Relaxed structures: CaAg2Sn

In CaAg2Sn, one Ca atom in 8 was replaced by Sr or Hf. All runs used one cell of 32 atoms, in which the atoms and the lattice relaxed.

CaAg2Sn (Pmmn), relaxed in PBEsol:
{"group": "Pmmn", "origin": 2, "cell": {"a": 4.885, "b": 6.604, "c": 5.241}, "sites": [["Ag", "4e", 0.25, 0.0118, 0.332], ["Ca", "2a", 0.25, 0.25, 0.8196], ["Sn", "2b", 0.25, 0.75, 0.7786]]}

CaAg2Sn (Pmmn), relaxed in HSE06 (doubtful: it relaxed to a cell whose proportions differ from the given one's by over 8%):
{"group": "Pmmn", "origin": 2, "cell": {"a": 4.878, "b": 6.515, "c": 5.842}, "sites": [["Ag", "4e", 0.25, 0.0218, 0.3695], ["Ca", "2a", 0.25, 0.25, 0.8643], ["Sn", "2b", 0.25, 0.75, 0.7636]]}

Sr substituting for Ca in CaAg2Sn (Pmmn), 1 in 8, relaxed in PBEsol:
{"group": "Imm2", "cell": {"a": 9.725, "b": 13.26, "c": 10.712}, "sites": [["Ag", "4d", 0, 0.116, 0.4204], ["Ag", "4d", 0, 0.1184, 0.9196], ["Ag", "4d", 0, 0.3641, 0.9094], ["Ag", "4d", 0, 0.3872, 0.4283], ["Ag", "8e", 0.2467, 0.141, 0.5753], ["Ag", "8e", 0.2498, 0.3701, 0.5805], ["Ca", "2a", 0, 0, 0.1668], ["Ca", "2a", 0, 0, 0.6631], ["Ca", "2b", 0, 0.5, 0.6724], ["Ca", "8e", 0.2433, 0.253, 0.3345], ["Sn", "4c", 0.2459, 0.5, 0.8701], ["Sn", "4c", 0.248, 0, 0.864], ["Sn", "4d", 0, 0.2454, 0.1371], ["Sn", "4d", 0, 0.2519, 0.643], ["Sr", "2b", 0, 0.5, 0.1527]]}

Sr substituting for Ca in CaAg2Sn (Pmmn), 1 in 8, relaxed in r2SCAN (doubtful: it relaxed to a cell whose proportions differ from the given one's by over 8%):
{"group": "Imm2", "cell": {"a": 9.673, "b": 13.093, "c": 11.715}, "sites": [["Ag", "4d", 0, 0.1115, 0.9363], ["Ag", "4d", 0, 0.1131, 0.4375], ["Ag", "4d", 0, 0.3795, 0.9301], ["Ag", "4d", 0, 0.3886, 0.4408], ["Ag", "8e", 0.249, 0.1464, 0.5595], ["Ag", "8e", 0.2498, 0.131, 0.0655], ["Ca", "2a", 0, 0, 0.1861], ["Ca", "2a", 0, 0, 0.6804], ["Ca", "2b", 0, 0.5, 0.6862], ["Ca", "8e", 0.247, 0.2513, 0.3171], ["Sn", "4c", 0.2487, 0.5, 0.8742], ["Sn", "4c", 0.2492, 0, 0.8686], ["Sn", "4d", 0, 0.245, 0.1301], ["Sn", "4d", 0, 0.2519, 0.6348], ["Sr", "2b", 0, 0.5, 0.174]]}

Sr substituting for Ca in CaAg2Sn (Pmmn), 1 in 8, relaxed in HSE06 (doubtful: it relaxed to a cell whose proportions differ from the given one's by over 8%):
{"group": "Imm2", "cell": {"a": 9.749, "b": 13.129, "c": 11.791}, "sites": [["Ag", "4d", 0, 0.1123, 0.9356], ["Ag", "4d", 0, 0.1134, 0.4364], ["Ag", "4d", 0, 0.3812, 0.9303], ["Ag", "4d", 0, 0.3876, 0.4401], ["Ag", "8e", 0.2488, 0.1443, 0.5602], ["Ag", "8e", 0.2497, 0.1318, 0.0664], ["Ca", "2a", 0, 0, 0.1855], ["Ca", "2a", 0, 0, 0.682], ["Ca", "2b", 0, 0.5, 0.6858], ["Ca", "8e", 0.2474, 0.2514, 0.3164], ["Sn", "4c", 0.2492, 0.5, 0.873], ["Sn", "4c", 0.2495, 0, 0.8706], ["Sn", "4d", 0, 0.2461, 0.129], ["Sn", "4d", 0, 0.2512, 0.6337], ["Sr", "2b", 0, 0.5, 0.177]]}

Hf substituting for Ca in CaAg2Sn (Pmmn), 1 in 8, relaxed in PBEsol:
{"group": "Imm2", "cell": {"a": 9.804, "b": 13.286, "c": 10.146}, "sites": [["Ag", "4d", 0, 0.1208, 0.4054], ["Ag", "4d", 0, 0.1256, 0.9029], ["Ag", "4d", 0, 0.3741, 0.4004], ["Ag", "4d", 0, 0.389, 0.9168], ["Ag", "8e", 0.2436, 0.3811, 0.0973], ["Ag", "8e", 0.2498, 0.13, 0.0928], ["Ca", "2a", 0, 0, 0.1433], ["Ca", "2a", 0, 0, 0.6511], ["Ca", "2b", 0, 0.5, 0.6472], ["Ca", "8e", 0.2473, 0.2529, 0.8504], ["Hf", "2b", 0, 0.5, 0.1626], ["Sn", "4c", 0.2458, 0, 0.3538], ["Sn", "4c", 0.2462, 0.5, 0.3612], ["Sn", "4d", 0, 0.248, 0.6357], ["Sn", "4d", 0, 0.253, 0.1408]]}

Hf substituting for Ca in CaAg2Sn (Pmmn), 1 in 8, relaxed in r2SCAN:
{"group": "Imm2", "cell": {"a": 9.859, "b": 13.275, "c": 10.521}, "sites": [["Ag", "4d", 0, 0.1151, 0.416], ["Ag", "4d", 0, 0.125, 0.9128], ["Ag", "4d", 0, 0.3737, 0.4077], ["Ag", "4d", 0, 0.3918, 0.9261], ["Ag", "8e", 0.2444, 0.3826, 0.0901], ["Ag", "8e", 0.249, 0.1337, 0.0838], ["Ca", "2a", 0, 0, 0.1504], ["Ca", "2a", 0, 0, 0.6639], ["Ca", "2b", 0, 0.5, 0.6531], ["Ca", "8e", 0.247, 0.2536, 0.8415], ["Hf", "2b", 0, 0.5, 0.1748], ["Sn", "4c", 0.2442, 0.5, 0.3604], ["Sn", "4c", 0.2475, 0, 0.3501], ["Sn", "4d", 0, 0.2467, 0.6333], ["Sn", "4d", 0, 0.2561, 0.1418]]}

Hf substituting for Ca in CaAg2Sn (Pmmn), 1 in 8, relaxed in HSE06:
{"group": "Imm2", "cell": {"a": 9.949, "b": 13.439, "c": 10.401}, "sites": [["Ag", "4d", 0, 0.1198, 0.408], ["Ag", "4d", 0, 0.1241, 0.9058], ["Ag", "4d", 0, 0.373, 0.4037], ["Ag", "4d", 0, 0.3907, 0.9208], ["Ag", "8e", 0.2442, 0.3806, 0.095], ["Ag", "8e", 0.2493, 0.1307, 0.0897], ["Ca", "2a", 0, 0, 0.1471], ["Ca", "2a", 0, 0, 0.6541], ["Ca", "2b", 0, 0.5, 0.6504], ["Ca", "8e", 0.2468, 0.2532, 0.8467], ["Hf", "2b", 0, 0.5, 0.1689], ["Sn", "4c", 0.2436, 0.5, 0.3595], ["Sn", "4c", 0.2463, 0, 0.3536], ["Sn", "4d", 0, 0.2476, 0.6349], ["Sn", "4d", 0, 0.2546, 0.1406]]}
